Na2S2O4ClF (Pm)

This crystal was derived from RbSO2F (P21/m) by replacing 50% of the F by Cl in an ordered pattern, then replacing Rb by Na.

Structure relaxed by PBEsol in the program VASP. Also run on that structure: the hybrid PBE0 (Quantum ESPRESSO) and SCAN (VASP).

Computing times, on virtual CPUs of a shared AMD EPYC server
Method | k-points | One run
PBEsol (VASP) | 6×5×4 | not given
SCAN (VASP) | 6×5×4 | not given
PBE0 (Quantum ESPRESSO) | 3×3×2 | 5.6 min on 16 CPUs
One run is the wall time to compute the 10-atom cell from scratch, at fixed geometry with those k-points, plus any analysis of its bands, orbitals and charges, which differs between methods.

An atom moved by 0.8 Å as the cell relaxed, so its bonds may not be those that it was built with. The cell's proportions changed by 30% as it relaxed. A machine-learned potential finds that this structure, once disturbed, distorts and gains at least 17 meV per atom. The PBE0 k-mesh misses a band edge, which was reached by a step of 0.79 eV along the PBEsol bands. The formation energy's elemental references include the S8 molecule.

The crystal is monoclinic (Pm). Its primitive cell in fractional coordinates:
a, b, c = 5.176, 5.763, 6.53 Å; α, β, γ = 90°, 112.43°, 90°
O 0.6891 0.541 0.3264
O 0.2824 0.0394 0.6704
O 0.2824 0.4606 0.6704
O 0.6891 0.959 0.3264
Cl 0.8713 0.25 0.8869
F 0.2512 0.75 0.0981
S 0.6179 0.75 0.1839
S 0.3635 0.25 0.8083
Na 0.9542 0.75 0.7017
Na 0.9988 0.25 0.3274

Property | Method and value
Band gap (eV) | PBEsol gives 2.19, PBE0 gives 4.11, SCAN gives 2.47
Formation energy (eV/atom) | PBEsol gives −1.585
Volume per atom (Å³) | PBEsol gives 18.00

In PBEsol the gap is nearly direct; the valence edge is mainly Cl p and O p; the conduction edge is mainly S p and O p. The machine-learned potential SevenNet-0+D3(BJ) has no result, as it relaxes the crystal to another structure.